Relaxed structures from a DFT study of Ni on Hf's site in HfO2 (P21/c)

They can include metastable forms and reference structures, such as a clean host or a free molecule. Learned potentials proposed many of the starting structures, and made any amorphous part.

A periodic cell (Hf23NiO48, charge -2, atomic moments summing to 2 μB), relaxed in r2SCAN:
72
Lattice="5.9776 -5.1817 -5.2301 5.9776 5.1817 -5.2301 3.3847 0 10.4407" pbc="T T T"
O 8.453 0.854 -7.017
Hf 10.221 -0.208 -6.778
Hf 7.296 -2.86 -6.28
Hf 7.286 2.411 -6.306
O 9.016 -1.732 -6.041
O 10.855 1.237 -5.336
O 6.197 3.935 -5.175
O 11.326 -1.268 -5.109
O 6.224 -1.232 -5.109
O 7.996 -3.465 -4.418
O 8.032 1.74 -4.417
Hf 9.687 -2.41 -4.161
Hf 9.763 2.82 -4.146
Hf 6.863 0.226 -3.711
Hf 11.968 0.207 -3.708
O 8.589 -0.85 -3.426
O 5.237 -3.829 -2.685
O 5.302 1.329 -2.746
O 10.397 1.339 -2.734
O 5.82 -1.333 -2.507
O 10.886 -1.333 -2.495
O 5.769 3.81 -2.483
O 2.514 0.851 -1.826
O 7.607 0.871 -1.806
O 12.702 0.864 -1.826
O 7.644 -4.299 -1.739
Hf 4.227 -0.233 -1.547
Hf 9.325 -0.216 -1.531
Hf 14.469 -0.189 -1.53
Hf 6.432 -2.837 -1.117
Hf 6.424 2.381 -1.095
O 3.062 -1.743 -0.826
O 8.16 -1.722 -0.814
O 8.156 3.45 -0.812
O 4.869 1.246 -0.132
O 9.975 1.257 -0.121
O 5.364 -1.255 0.101
O 10.465 -1.249 0.118
O 7.171 -3.454 0.815
O 7.179 1.722 0.805
O 12.28 1.726 0.803
Hf 8.9 -2.383 1.075
Hf 8.895 2.819 1.075
Hf 6.004 0.215 1.515
Hf 11.115 0.222 1.535
Ni 1.023 0.142 1.73
O 2.692 -0.882 1.817
O 7.731 -0.865 1.793
O 12.82 -0.868 1.793
O 7.718 4.311 1.796
O 9.582 -3.872 2.43
O 4.449 1.334 2.48
O 9.538 1.347 2.488
O 10.019 -1.35 2.727
O 4.978 -1.34 2.726
O 10.052 3.85 2.687
O 6.761 0.887 3.4
Hf 3.345 -0.22 3.671
Hf 8.467 -0.226 3.7
Hf 5.583 -2.806 4.137
Hf 5.586 2.382 4.129
O 7.259 -1.682 4.416
O 7.266 3.501 4.411
O 8.973 -3.792 4.931
O 4.029 1.266 5.086
O 9.112 1.263 5.093
O 4.484 -1.251 5.325
O 6.348 1.731 6.01
Hf 8.09 -2.441 6.299
Hf 8.081 2.872 6.288
Hf 5.184 0.217 6.715
O 6.887 -0.887 7.01

A periodic cell (Hf23NiO48), relaxed in r2SCAN:
72
Lattice="5.9776 -5.1817 -5.2301 5.9776 5.1817 -5.2301 3.3847 0 10.4407" pbc="T T T"
O 8.505 0.887 -7.023
Hf 10.198 -0.239 -6.743
Hf 7.268 -2.858 -6.303
Hf 7.319 2.401 -6.312
O 8.997 -1.76 -5.983
O 10.838 1.269 -5.384
O 11.311 -1.275 -5.122
O 6.22 -1.203 -5.11
O 6.235 4.1 -5.034
O 8.043 1.74 -4.415
O 7.935 -3.572 -4.349
Hf 9.751 2.816 -4.156
Hf 9.701 -2.432 -4.12
Hf 6.875 0.234 -3.699
Hf 11.986 0.201 -3.726
O 8.577 -0.878 -3.422
O 5.416 -3.938 -2.806
O 10.405 1.33 -2.765
O 5.323 1.39 -2.718
O 5.782 -1.349 -2.505
O 10.898 -1.347 -2.512
O 5.91 3.903 -2.503
O 12.711 0.885 -1.861
O 7.624 -4.338 -1.83
O 2.514 0.873 -1.817
O 7.623 0.86 -1.801
Hf 4.218 -0.21 -1.533
Hf 9.347 -0.217 -1.539
Hf 14.469 -0.152 -1.531
Hf 6.436 -2.796 -1.121
Hf 6.476 2.377 -1.066
O 3.054 -1.711 -0.797
O 8.174 -1.743 -0.835
O 8.182 3.468 -0.793
O 4.883 1.25 -0.11
O 9.998 1.255 -0.128
O 5.373 -1.267 0.107
O 10.481 -1.253 0.113
O 7.209 -3.506 0.735
O 7.209 1.714 0.799
O 12.313 1.698 0.788
Hf 8.913 -2.383 1.065
Hf 8.917 2.824 1.1
Hf 6.02 0.219 1.51
Hf 11.13 0.212 1.525
O 7.723 -0.896 1.801
O 2.614 -0.833 1.835
Ni 1.001 0.112 1.817
O 7.719 4.303 1.806
O 12.838 -0.902 1.855
O 9.592 -3.867 2.418
O 4.451 1.318 2.494
O 9.578 1.329 2.485
O 10.033 -1.35 2.729
O 4.899 -1.336 2.718
O 10.039 3.849 2.745
O 6.777 0.898 3.385
Hf 3.403 -0.224 3.716
Hf 8.476 -0.213 3.694
Hf 5.587 -2.815 4.139
Hf 5.618 2.387 4.132
O 7.24 -1.654 4.427
O 7.33 3.506 4.428
O 8.958 -3.735 4.888
O 4.042 1.265 5.074
O 9.133 1.313 5.092
O 4.505 -1.253 5.351
O 6.367 1.735 6.006
Hf 8.085 -2.414 6.262
Hf 8.098 2.88 6.292
Hf 5.206 0.229 6.724
O 6.884 -0.884 7.029

A periodic cell (Hf23NiO48, atomic moments summing to 1.9 μB), relaxed in r2SCAN:
72
Lattice="5.9776 -5.1817 -5.2301 5.9776 5.1817 -5.2301 3.3847 0 10.4407" pbc="T T T"
O 8.495 0.911 -7.019
Hf 10.2 -0.245 -6.753
Hf 7.292 -2.854 -6.284
Hf 7.293 2.415 -6.296
O 9.008 -1.726 -6.011
O 10.834 1.273 -5.374
O 11.322 -1.264 -5.102
O 6.208 -1.212 -5.106
O 6.223 4.042 -5.043
O 7.982 -3.473 -4.396
O 8.047 1.75 -4.387
Hf 9.798 2.762 -4.169
Hf 9.697 -2.42 -4.14
Hf 6.862 0.217 -3.697
Hf 11.992 0.185 -3.713
O 8.585 -0.858 -3.422
O 5.411 -3.95 -2.792
O 10.41 1.313 -2.754
O 5.305 1.313 -2.729
O 5.791 -1.376 -2.503
O 10.896 -1.354 -2.491
O 5.771 3.791 -2.45
O 7.627 -4.357 -1.805
O 7.609 0.848 -1.795
O 2.522 0.864 -1.812
O 12.713 0.873 -1.845
Hf 4.228 -0.225 -1.541
Hf 9.339 -0.227 -1.529
Hf 14.47 -0.167 -1.514
Hf 6.448 -2.819 -1.122
Hf 6.431 2.354 -1.075
O 8.172 -1.752 -0.83
O 3.043 -1.701 -0.759
O 8.168 3.453 -0.832
O 4.872 1.24 -0.111
O 9.987 1.256 -0.127
O 5.376 -1.271 0.107
O 10.467 -1.257 0.125
O 7.2 -3.505 0.754
O 7.197 1.713 0.804
O 12.304 1.696 0.788
Hf 8.908 -2.387 1.083
Hf 8.908 2.808 1.094
Hf 6.017 0.217 1.515
Hf 11.114 0.215 1.537
O 2.524 -0.856 1.831
O 7.711 -0.899 1.809
O 12.808 -0.89 1.837
Ni 0.986 0.087 1.826
O 7.727 4.297 1.802
O 9.589 -3.873 2.429
O 4.425 1.297 2.486
O 9.552 1.336 2.492
O 4.868 -1.346 2.705
O 10.019 -1.34 2.738
O 10.042 3.849 2.741
O 6.756 0.887 3.393
Hf 3.409 -0.211 3.743
Hf 8.469 -0.216 3.705
Hf 5.586 -2.823 4.141
Hf 5.611 2.388 4.141
O 7.236 -1.663 4.432
O 7.315 3.494 4.433
O 8.975 -3.756 4.909
O 4.035 1.263 5.086
O 9.133 1.302 5.1
O 4.492 -1.257 5.347
O 6.355 1.721 6.015
Hf 8.086 -2.435 6.268
Hf 8.078 2.863 6.319
Hf 5.194 0.216 6.739
O 6.869 -0.915 7.045

A periodic cell (Hf23NiO48, atomic moments summing to 3.7 μB), relaxed in r2SCAN:
72
Lattice="5.9776 -5.1817 -5.2301 5.9776 5.1817 -5.2301 3.3847 0 10.4407" pbc="T T T"
O 8.477 0.883 -7.043
Hf 10.209 -0.221 -6.776
Hf 7.274 -2.786 -6.359
Hf 7.299 2.39 -6.307
O 9.006 -1.734 -5.986
O 10.849 1.264 -5.362
O 6.236 -1.272 -5.104
O 11.34 -1.251 -5.094
O 6.212 3.949 -5.113
O 8.041 -3.595 -4.418
O 8.054 1.696 -4.428
Hf 9.741 2.83 -4.153
Hf 9.843 -2.35 -4.131
Hf 6.863 0.212 -3.711
Hf 12 0.241 -3.702
O 8.555 -0.962 -3.408
O 10.412 1.333 -2.75
O 5.306 -3.886 -2.742
O 5.308 1.297 -2.745
O 5.781 -1.351 -2.502
O 10.908 -1.322 -2.499
O 5.728 3.789 -2.462
O 7.641 -4.243 -1.882
O 2.502 0.886 -1.77
O 7.627 0.872 -1.837
O 12.742 0.896 -1.827
Hf 4.225 -0.225 -1.529
Hf 9.333 -0.218 -1.527
Hf 14.467 -0.218 -1.514
Hf 6.434 -2.821 -1.12
Hf 6.448 2.369 -1.11
O 3.044 -1.72 -0.807
O 8.145 -1.693 -0.798
O 8.144 3.481 -0.811
O 4.858 1.267 -0.125
O 9.981 1.263 -0.135
O 5.355 -1.249 0.109
O 10.465 -1.249 0.11
O 7.206 -3.485 0.757
O 7.183 1.714 0.79
O 12.293 1.718 0.785
Hf 8.896 -2.368 1.06
Hf 8.895 2.821 1.076
Ni 0.923 0.227 1.541
Hf 6.01 0.216 1.516
Hf 11.118 0.231 1.522
O 7.712 -0.886 1.813
O 12.799 -0.893 1.815
O 2.58 -0.848 1.793
O 7.72 4.305 1.82
O 9.565 -3.84 2.47
O 9.541 1.34 2.482
O 4.459 1.35 2.478
O 4.902 -1.327 2.719
O 10.025 -1.326 2.719
O 10.041 3.854 2.718
O 6.753 0.877 3.409
Hf 3.325 -0.199 3.655
Hf 8.459 -0.21 3.697
Hf 5.573 -2.799 4.132
Hf 5.59 2.374 4.153
O 7.29 -1.709 4.426
O 7.288 3.481 4.431
O 9.107 -3.873 5.065
O 4.011 1.263 5.088
O 9.123 1.258 5.098
O 4.485 -1.249 5.332
O 6.327 1.717 6.035
Hf 8.049 -2.407 6.307
Hf 8.067 2.849 6.321
Hf 5.15 0.209 6.733
O 6.855 -0.885 7.037

A periodic cell (Hf23NiO48, charge +2), relaxed in r2SCAN:
72
Lattice="5.9776 -5.1817 -5.2301 5.9776 5.1817 -5.2301 3.3847 0 10.4407" pbc="T T T"
O 8.494 0.879 -7.03
Hf 10.195 -0.207 -6.741
Hf 7.332 2.372 -6.307
O 9.041 -1.775 -5.916
O 10.842 1.294 -5.373
O 6.257 -1.226 -5.145
O 11.391 -1.208 -5.099
O 6.147 4.074 -4.959
O 7.106 -3.824 -4.569
O 8.063 1.7 -4.427
Hf 9.74 2.825 -4.164
Hf 9.973 -2.278 -4.107
Hf 6.899 0.202 -3.716
Hf 12.044 0.276 -3.702
O 8.6 -0.96 -3.415
O 5.286 -4.003 -2.797
O 5.336 1.327 -2.72
O 10.457 1.349 -2.746
O 5.767 -1.369 -2.515
O 10.977 -1.3 -2.506
O 5.856 3.817 -2.442
O 7.558 -4.327 -1.94
O 7.656 0.849 -1.829
O 2.53 0.932 -1.821
O 12.813 0.944 -1.834
Hf 4.209 -0.193 -1.525
Hf 9.367 -0.22 -1.54
Hf 14.457 -0.238 -1.544
Hf 6.429 -2.797 -1.129
Hf 6.512 2.323 -1.077
O 3.036 -1.699 -0.797
O 8.161 -1.731 -0.849
O 8.172 3.473 -0.794
O 4.866 1.288 -0.101
O 10.013 1.263 -0.133
O 5.358 -1.244 0.098
O 10.481 -1.249 0.083
O 7.226 -3.489 0.708
O 7.204 1.707 0.803
O 12.358 1.694 0.769
Hf 8.9 -2.361 1.031
Hf 8.921 2.81 1.089
Hf 6.009 0.205 1.516
Hf 11.146 0.231 1.495
O 2.529 -0.851 1.807
O 7.707 -0.896 1.807
Ni 0.802 -0.047 1.826
O 7.746 4.306 1.831
O 12.798 -0.955 1.889
O 9.572 -3.815 2.445
O 9.582 1.34 2.477
O 4.424 1.371 2.477
O 4.857 -1.302 2.708
O 10.04 -1.286 2.663
O 10.049 3.858 2.77
O 6.748 0.873 3.397
Hf 3.336 -0.208 3.683
Hf 8.465 -0.18 3.681
Hf 10.732 -2.69 3.948
Hf 5.584 -2.785 4.139
Hf 5.595 2.367 4.142
O 7.309 -1.692 4.44
O 7.324 3.466 4.427
O 9.232 -3.766 5.03
O 4.003 1.253 5.07
O 9.131 1.297 5.098
O 4.51 -1.261 5.349
O 6.323 1.709 6.004
Hf 8.042 -2.335 6.312
Hf 8.043 2.808 6.324
Hf 5.148 0.222 6.73
O 6.854 -0.872 7.043

A periodic cell (Hf23NiO48, charge +2, atomic moments summing to 1.9 μB), relaxed in r2SCAN:
72
Lattice="5.9776 -5.1817 -5.2301 5.9776 5.1817 -5.2301 3.3847 0 10.4407" pbc="T T T"
O 8.44 0.846 -6.994
Hf 10.186 -0.17 -6.758
Hf 7.327 2.381 -6.29
O 9.024 -1.789 -5.915
O 10.855 1.265 -5.308
O 6.25 -1.224 -5.148
O 11.393 -1.221 -5.111
O 6.225 4.019 -4.998
O 6.933 -3.749 -4.542
O 8.078 1.725 -4.397
Hf 9.819 2.754 -4.17
Hf 4.671 -2.341 -4.082
Hf 9.975 -2.27 -4.12
Hf 6.894 0.206 -3.713
Hf 12.054 0.26 -3.701
O 8.607 -0.95 -3.423
O 5.331 1.34 -2.716
O 10.478 1.328 -2.723
O 5.135 -3.821 -2.636
O 5.809 -1.31 -2.517
O 10.981 -1.313 -2.509
O 5.802 3.84 -2.465
O 7.584 -4.329 -2.015
O 2.508 0.91 -1.777
O 7.657 0.858 -1.827
O 12.841 0.951 -1.849
Hf 4.217 -0.195 -1.517
Hf 9.359 -0.224 -1.537
Hf 6.412 -2.819 -1.163
Hf 6.493 2.334 -1.094
O 8.17 -1.748 -0.865
O 3.061 -1.715 -0.779
O 8.169 3.485 -0.843
O 4.864 1.28 -0.099
O 10.006 1.269 -0.133
O 5.382 -1.26 0.093
O 10.478 -1.246 0.088
O 7.249 -3.53 0.668
O 7.204 1.708 0.777
O 12.331 1.709 0.785
Hf 8.893 -2.365 1.02
Hf 8.931 2.794 1.071
Hf 6.021 0.203 1.509
Hf 11.13 0.236 1.504
O 2.575 -0.879 1.786
O 7.701 -0.909 1.808
Ni 0.923 -0.144 1.752
O 7.75 4.284 1.822
O 12.798 -0.923 1.872
O 9.581 -3.827 2.432
O 9.559 1.345 2.476
O 4.41 1.357 2.46
O 4.875 -1.31 2.709
O 10.028 -1.294 2.67
O 10.061 3.849 2.752
O 6.749 0.891 3.384
Hf 3.381 -0.192 3.703
Hf 8.462 -0.187 3.693
Hf 8.492 4.929 3.656
Hf 10.708 -2.695 3.965
Hf 5.609 2.378 4.147
Hf 5.609 -2.787 4.151
O 7.335 3.481 4.44
O 7.288 -1.664 4.459
O 9.117 -3.768 4.999
O 4.029 1.261 5.065
O 9.133 1.298 5.107
O 4.503 -1.249 5.345
O 6.333 1.719 6.018
Hf 8.046 2.819 6.333
Hf 5.161 0.221 6.74
O 6.861 -0.868 7.064

A periodic cell (Hf23NiO48, charge -4), relaxed in r2SCAN:
72
Lattice="5.9776 -5.1817 -5.2301 5.9776 5.1817 -5.2301 3.3847 0 10.4407" pbc="T T T"
O 8.399 0.795 -7.02
Hf 10.243 -0.217 -6.795
Hf 7.301 -2.861 -6.354
Hf 7.272 2.395 -6.319
O 9.023 -1.726 -6.092
O 10.813 1.204 -5.282
O 6.126 3.806 -5.284
O 6.24 -1.272 -5.142
O 11.342 -1.294 -5.099
O 8.061 -3.413 -4.587
O 8.004 1.75 -4.412
Hf 9.709 -2.397 -4.175
Hf 9.754 2.823 -4.146
Hf 6.85 0.192 -3.737
Hf 11.969 0.218 -3.728
O 8.61 -0.825 -3.464
Ni 7.621 -4.092 -3
O 5.293 1.272 -2.785
O 10.374 1.333 -2.714
O 5.03 -3.745 -2.591
O 5.811 -1.317 -2.544
O 10.879 -1.326 -2.5
O 5.635 3.696 -2.453
O 2.517 0.835 -1.883
O 7.576 0.809 -1.806
O 12.682 0.817 -1.813
Hf 4.224 -0.256 -1.583
Hf 9.32 -0.233 -1.54
Hf 14.473 -0.223 -1.538
O 7.381 -4.614 -1.249
Hf 6.414 -2.859 -1.122
Hf 6.404 2.355 -1.121
O 3.053 -1.767 -0.855
O 8.215 3.299 -0.877
O 8.161 -1.753 -0.82
O 4.862 1.226 -0.166
O 9.97 1.229 -0.122
O 5.344 -1.257 0.066
O 10.461 -1.262 0.097
O 7.16 1.728 0.813
O 12.268 1.724 0.785
O 7.098 -3.337 0.95
Hf 8.895 2.797 1.044
Hf 8.886 -2.393 1.058
Hf 6.002 0.19 1.502
Hf 11.113 0.213 1.517
O 12.81 -0.858 1.736
O 7.737 4.328 1.743
O 2.746 -0.867 1.799
O 7.77 -0.818 1.754
O 9.575 -3.891 2.401
O 4.541 1.337 2.451
O 9.52 1.346 2.473
O 10.066 3.841 2.644
O 5.035 -1.365 2.704
O 10.014 -1.366 2.687
O 6.776 0.857 3.411
Hf 3.249 -0.232 3.628
Hf 8.468 -0.245 3.684
Hf 5.575 -2.818 4.112
Hf 5.571 2.361 4.104
O 7.275 -1.721 4.374
O 7.216 3.492 4.373
O 8.988 -3.82 4.91
O 9.103 1.201 5.081
O 4.01 1.26 5.057
O 4.49 -1.274 5.303
O 6.335 1.718 5.987
Hf 8.106 -2.483 6.292
Hf 8.079 2.856 6.277
Hf 5.171 0.191 6.673
O 6.881 -0.907 6.964

A periodic cell (Hf23NiO48, charge -3, atomic moments summing to 1 μB), relaxed in r2SCAN:
72
Lattice="5.9776 -5.1817 -5.2301 5.9776 5.1817 -5.2301 3.3847 0 10.4407" pbc="T T T"
O 8.467 0.852 -7.044
Hf 10.26 -0.22 -6.809
Hf 7.31 -2.862 -6.324
Hf 7.273 2.407 -6.317
O 9.027 -1.704 -6.089
O 10.81 1.247 -5.317
O 6.133 3.822 -5.279
O 6.225 -1.262 -5.132
O 11.338 -1.27 -5.12
O 8.043 -3.387 -4.525
O 7.997 1.768 -4.39
Hf 9.716 -2.38 -4.2
Hf 9.723 2.859 -4.127
Hf 6.855 0.192 -3.728
Hf 11.979 0.227 -3.737
O 8.604 -0.839 -3.455
Ni 7.245 -4.568 -3.23
O 5.297 1.259 -2.78
O 5.295 -3.833 -2.684
O 10.372 1.337 -2.732
O 5.817 -1.355 -2.524
O 10.893 -1.321 -2.519
O 5.663 3.687 -2.461
O 2.524 0.843 -1.866
O 7.577 0.79 -1.791
O 12.679 0.824 -1.821
Hf 4.227 -0.252 -1.574
Hf 9.333 -0.23 -1.548
Hf 14.468 -0.218 -1.54
O 7.445 -4.576 -1.229
Hf 6.425 -2.85 -1.077
Hf 6.415 2.343 -1.12
O 8.192 -1.804 -0.863
O 8.222 3.289 -0.889
O 3.051 -1.747 -0.829
O 4.864 1.231 -0.151
O 9.982 1.233 -0.122
O 5.356 -1.263 0.081
O 10.46 -1.257 0.098
O 7.145 1.742 0.825
O 12.288 1.724 0.784
O 7.092 -3.311 0.958
Hf 8.892 -2.386 1.072
Hf 8.89 2.793 1.051
Hf 5.975 0.206 1.518
Hf 11.126 0.218 1.52
O 12.825 -0.857 1.744
O 7.756 -0.804 1.742
O 7.742 4.338 1.737
O 2.726 -0.762 1.802
O 9.585 -3.879 2.407
O 4.435 1.349 2.483
O 9.536 1.346 2.477
O 10.064 3.843 2.647
O 4.997 -1.354 2.714
O 10.015 -1.35 2.701
O 6.744 0.866 3.399
Hf 3.263 -0.229 3.696
Hf 8.457 -0.233 3.676
Hf 5.577 -2.817 4.11
Hf 5.564 2.376 4.113
O 7.269 -1.707 4.378
O 7.22 3.493 4.376
O 8.982 -3.81 4.898
O 9.112 1.208 5.075
O 4.018 1.259 5.082
O 4.477 -1.262 5.304
O 6.343 1.716 5.989
Hf 8.112 -2.474 6.275
Hf 8.085 2.852 6.27
Hf 5.18 0.198 6.689
O 6.886 -0.917 6.983

A periodic cell (Hf23NiO48, charge -1, atomic moments summing to 1 μB), relaxed in r2SCAN:
72
Lattice="5.9776 -5.1817 -5.2301 5.9776 5.1817 -5.2301 3.3847 0 10.4407" pbc="T T T"
O 8.485 0.899 -7.031
Hf 10.207 -0.23 -6.764
Hf 7.297 -2.852 -6.288
Hf 7.293 2.417 -6.304
O 9.012 -1.722 -6.029
O 10.835 1.272 -5.378
O 11.319 -1.257 -5.104
O 6.212 -1.208 -5.114
O 6.22 4.034 -5.068
O 7.985 -3.462 -4.413
O 8.031 1.746 -4.411
Hf 9.745 2.825 -4.157
Hf 9.683 -2.414 -4.149
Hf 6.865 0.229 -3.707
Hf 11.972 0.206 -3.716
O 8.586 -0.848 -3.425
O 5.405 -3.942 -2.796
O 10.397 1.342 -2.755
O 5.304 1.322 -2.739
O 5.791 -1.368 -2.509
O 10.894 -1.329 -2.492
O 5.77 3.792 -2.454
O 7.63 -4.337 -1.808
O 2.516 0.863 -1.826
O 7.605 0.858 -1.798
O 12.704 0.879 -1.843
Hf 4.222 -0.223 -1.548
Hf 9.333 -0.214 -1.535
Hf 14.467 -0.163 -1.521
Hf 6.438 -2.819 -1.125
Hf 6.434 2.37 -1.078
O 3.049 -1.718 -0.805
O 8.167 -1.743 -0.834
O 8.163 3.457 -0.805
O 4.871 1.247 -0.122
O 9.982 1.258 -0.125
O 5.367 -1.26 0.1
O 10.464 -1.251 0.116
O 7.192 -3.487 0.761
O 7.187 1.722 0.812
O 12.299 1.712 0.788
Hf 8.906 -2.383 1.072
Hf 8.895 2.827 1.09
Hf 6.007 0.222 1.51
Hf 11.115 0.222 1.532
O 7.717 -0.884 1.795
O 12.816 -0.877 1.815
O 2.612 -0.841 1.826
Ni 1.004 0.11 1.818
O 7.715 4.314 1.804
O 9.586 -3.867 2.418
O 4.447 1.33 2.487
O 9.549 1.345 2.488
O 4.913 -1.335 2.713
O 10.021 -1.338 2.726
O 10.038 3.856 2.725
O 6.76 0.89 3.393
Hf 3.382 -0.225 3.698
Hf 8.469 -0.214 3.694
Hf 5.58 -2.811 4.138
Hf 5.601 2.391 4.13
O 7.243 -1.664 4.42
O 7.308 3.498 4.419
O 8.965 -3.747 4.895
O 4.029 1.263 5.073
O 9.12 1.297 5.091
O 4.491 -1.254 5.339
O 6.347 1.735 6.007
Hf 8.09 -2.433 6.265
Hf 8.081 2.873 6.306
Hf 5.192 0.223 6.721
O 6.88 -0.895 7.018

A periodic cell (Hf23NiO48, charge -1, atomic moments summing to 2.9 μB), relaxed in r2SCAN:
72
Lattice="5.9776 -5.1817 -5.2301 5.9776 5.1817 -5.2301 3.3847 0 10.4407" pbc="T T T"
O 8.471 0.87 -7.031
Hf 10.218 -0.215 -6.771
Hf 7.319 -2.839 -6.289
Hf 7.298 2.393 -6.309
O 9.023 -1.728 -6.036
O 10.844 1.258 -5.348
O 11.332 -1.257 -5.103
O 6.218 -1.245 -5.108
O 6.211 3.94 -5.133
O 8.028 -3.452 -4.431
O 8.04 1.725 -4.423
Hf 9.727 -2.393 -4.146
Hf 9.742 2.834 -4.146
Hf 6.87 0.22 -3.709
Hf 11.978 0.214 -3.705
O 8.593 -0.857 -3.422
O 5.281 -3.862 -2.715
O 5.303 1.316 -2.743
O 10.412 1.346 -2.74
O 5.797 -1.346 -2.502
O 10.898 -1.33 -2.49
O 5.748 3.802 -2.481
O 7.623 -4.28 -1.846
O 2.515 0.863 -1.824
O 7.612 0.873 -1.811
O 12.729 0.875 -1.818
Hf 4.225 -0.221 -1.537
Hf 9.329 -0.217 -1.531
Hf 14.463 -0.216 -1.524
Hf 6.435 -2.826 -1.112
Hf 6.433 2.38 -1.096
O 3.053 -1.73 -0.817
O 8.156 -1.719 -0.812
O 8.15 3.472 -0.813
O 4.876 1.257 -0.13
O 9.981 1.256 -0.128
O 10.464 -1.255 0.116
O 5.356 -1.249 0.112
O 7.192 -3.483 0.78
O 7.188 1.719 0.801
O 12.289 1.724 0.796
Hf 8.901 -2.38 1.077
Hf 8.899 2.818 1.076
Hf 6.01 0.219 1.515
Hf 11.117 0.219 1.525
Ni 0.933 0.231 1.571
O 7.719 -0.882 1.801
O 12.817 -0.872 1.793
O 2.604 -0.846 1.79
O 7.719 4.305 1.809
O 9.56 -3.857 2.477
O 4.451 1.34 2.484
O 9.541 1.342 2.484
O 4.917 -1.327 2.723
O 10.031 -1.34 2.727
O 10.044 3.848 2.709
O 6.753 0.869 3.41
Hf 3.33 -0.206 3.66
Hf 8.472 -0.224 3.695
Hf 5.576 -2.805 4.136
Hf 5.583 2.375 4.136
O 7.294 -1.725 4.409
O 7.287 3.473 4.414
O 9.087 -3.899 5.078
O 4.005 1.258 5.09
O 9.118 1.262 5.093
O 4.492 -1.256 5.333
O 6.328 1.726 6.02
Hf 8.066 -2.413 6.308
Hf 8.066 2.85 6.307
Hf 5.164 0.217 6.73
O 6.871 -0.885 7.017

A periodic cell (Hf23NiO48, charge +1, atomic moments summing to 1 μB), relaxed in r2SCAN:
72
Lattice="5.9776 -5.1817 -5.2301 5.9776 5.1817 -5.2301 3.3847 0 10.4407" pbc="T T T"
O 8.439 0.836 -7.003
Hf 10.204 -0.173 -6.76
Hf 7.333 2.374 -6.295
O 9.03 -1.783 -5.915
O 10.861 1.261 -5.316
O 6.251 -1.214 -5.148
O 11.394 -1.22 -5.089
O 6.201 4.035 -4.99
O 7.009 -3.746 -4.589
O 8.073 1.711 -4.416
Hf 4.678 -2.344 -4.084
Hf 9.975 -2.271 -4.115
Hf 9.781 2.814 -4.148
Hf 6.894 0.21 -3.719
Hf 12.042 0.275 -3.695
O 8.605 -0.955 -3.417
O 5.132 -3.824 -2.656
O 5.33 1.31 -2.73
O 10.468 1.344 -2.721
O 5.812 -1.321 -2.516
O 10.975 -1.3 -2.499
O 5.777 3.798 -2.432
O 7.562 -4.335 -2.009
O 2.52 0.911 -1.8
O 7.66 0.864 -1.831
O 12.836 0.951 -1.838
Hf 4.219 -0.204 -1.52
Hf 9.357 -0.223 -1.533
Hf 6.408 -2.833 -1.163
Hf 6.486 2.336 -1.097
O 8.165 -1.742 -0.858
O 3.064 -1.73 -0.808
O 8.159 3.482 -0.806
O 4.86 1.284 -0.106
O 10.004 1.263 -0.129
O 5.377 -1.253 0.094
O 10.477 -1.249 0.09
O 7.247 -3.523 0.681
O 7.198 1.705 0.789
O 12.334 1.708 0.787
Hf 8.897 -2.368 1.018
Hf 8.916 2.804 1.078
Hf 6.014 0.201 1.514
Hf 11.13 0.236 1.505
Ni 0.882 -0.12 1.746
O 2.649 -0.869 1.786
O 7.708 -0.905 1.805
O 7.741 4.29 1.838
O 12.795 -0.924 1.865
O 9.584 -3.83 2.428
O 9.561 1.346 2.476
O 4.434 1.377 2.465
O 4.927 -1.305 2.731
O 10.028 -1.297 2.67
O 10.055 3.854 2.76
O 6.76 0.891 3.391
Hf 3.341 -0.218 3.651
Hf 8.466 -0.19 3.693
Hf 8.49 4.927 3.678
Hf 10.721 -2.706 3.964
Hf 5.6 2.369 4.145
Hf 5.602 -2.781 4.153
O 7.324 3.481 4.443
O 7.296 -1.671 4.456
O 9.136 -3.753 4.997
O 4.02 1.252 5.053
O 9.127 1.303 5.102
O 4.501 -1.262 5.352
O 6.329 1.717 6.015
Hf 8.054 2.822 6.341
Hf 5.156 0.217 6.725
O 6.862 -0.869 7.052

A periodic cell (Hf23NiO48, charge +1, atomic moments summing to 2.9 μB), relaxed in r2SCAN:
72
Lattice="5.9776 -5.1817 -5.2301 5.9776 5.1817 -5.2301 3.3847 0 10.4407" pbc="T T T"
O 8.438 0.833 -6.995
Hf 10.192 -0.171 -6.766
Hf 7.309 2.399 -6.293
O 9.023 -1.797 -5.919
O 10.862 1.262 -5.311
O 6.25 -1.238 -5.143
O 11.396 -1.215 -5.109
O 6.191 3.938 -5.129
O 6.927 -3.772 -4.58
O 8.07 1.724 -4.404
Hf 9.805 2.782 -4.165
Hf 4.681 -2.352 -4.078
Hf 9.974 -2.272 -4.121
Hf 6.894 0.205 -3.719
Hf 12.051 0.271 -3.691
O 8.605 -0.955 -3.419
O 5.334 1.329 -2.731
O 10.467 1.339 -2.723
O 5.161 -3.835 -2.643
O 5.815 -1.32 -2.509
O 10.971 -1.304 -2.508
O 5.778 3.818 -2.477
O 7.648 -4.271 -1.88
O 2.514 0.903 -1.787
O 7.657 0.866 -1.834
O 12.822 0.926 -1.822
Hf 4.223 -0.203 -1.521
Hf 9.357 -0.218 -1.535
Hf 6.44 -2.827 -1.142
Hf 6.485 2.341 -1.104
O 3.065 -1.727 -0.804
O 8.165 -1.706 -0.828
O 8.169 3.473 -0.839
O 4.861 1.288 -0.108
O 10.007 1.268 -0.132
O 5.371 -1.241 0.099
O 10.482 -1.239 0.092
O 7.221 -3.469 0.746
O 7.198 1.711 0.778
O 12.323 1.726 0.802
Hf 8.899 -2.353 1.037
Hf 8.928 2.797 1.058
Hf 6.019 0.204 1.515
Hf 11.135 0.241 1.512
O 2.622 -0.865 1.79
O 7.715 -0.884 1.811
O 12.804 -0.915 1.85
Ni 0.945 -0.135 1.796
O 7.745 4.285 1.809
O 9.583 -3.83 2.436
O 4.427 1.366 2.464
O 9.553 1.35 2.479
O 4.912 -1.314 2.714
O 10.029 -1.298 2.676
O 10.069 3.845 2.702
O 6.747 0.884 3.398
Hf 3.366 -0.188 3.698
Hf 8.463 -0.191 3.697
Hf 8.496 4.897 3.662
Hf 10.703 -2.715 3.974
Hf 5.612 -2.786 4.147
Hf 5.592 2.375 4.146
O 7.28 3.481 4.42
O 7.298 -1.679 4.451
O 9.078 -3.782 4.985
O 4.022 1.264 5.083
O 9.126 1.268 5.106
O 4.505 -1.245 5.33
O 6.337 1.716 6.013
Hf 8.057 2.825 6.299
Hf 5.163 0.22 6.732
O 6.873 -0.863 7.049
